Relaxed structures: YAuCu4

In YAuCu4, one Y atom in 4 was replaced by Sc, Er or Hf. All runs used one cell of 24 atoms, in which the atoms and the lattice relaxed.

Sc substituting for Y in YAuCu4 (F-43m), 1 in 4, relaxed in PBE (VASP):
{"group": "P-43m", "cell": {"a": 7.108}, "sites": [["Au", "4e", 0.246, 0.246, 0.246], ["Cu", "4e", 0.3757, 0.3757, 0.6243], ["Cu", "12i", 0.1223, 0.1223, 0.6283], ["Sc", "1a", 0, 0, 0], ["Y", "3c", 0, 0.5, 0.5]]}

Hf substituting for Y in YAuCu4 (F-43m), 1 in 4, relaxed in PBE (VASP):
{"group": "P-43m", "cell": {"a": 7.101}, "sites": [["Au", "4e", 0.2447, 0.2447, 0.2447], ["Cu", "4e", 0.3758, 0.3758, 0.6242], ["Cu", "12i", 0.1219, 0.1219, 0.6294], ["Hf", "1a", 0, 0, 0], ["Y", "3c", 0, 0.5, 0.5]]}
